Relaxed structures: GdLaO2

In GdLaO2, a fraction x of the La atoms was replaced by Nd. Every composition used one cell of 16 atoms with 4 of these sites, and the atoms and the lattice relaxed.

GdLaO2 (R-3m), spin-polarized, relaxed in PBEsol (VASP):
{"group": "R-3m", "cell": {"a": 3.489, "c": 17.426}, "sites": [["Gd", "3b", 0, 0, 0.5], ["La", "3a", 0, 0, 0], ["O", "6c", 0, 0, 0.2391]]}
